Relaxed structures: AgCl

Films of AgCl with (001) faces were cut to different thicknesses. Each has the bulk's composition, and bare surfaces. The in-plane lattice was held at the bulk's, and all atoms relaxed.

The (001) surface of AgCl (Fm-3m), 5.6 Å film, relaxed in PBE (Quantum ESPRESSO):
4
Lattice="3.967 0 0 0 3.967 0 0 0 15.8051" pbc="T T F"
Cl 0 0 6.394
Ag 1.983 1.983 6.671
Ag 0 0 9.134
Cl 1.983 1.983 9.411
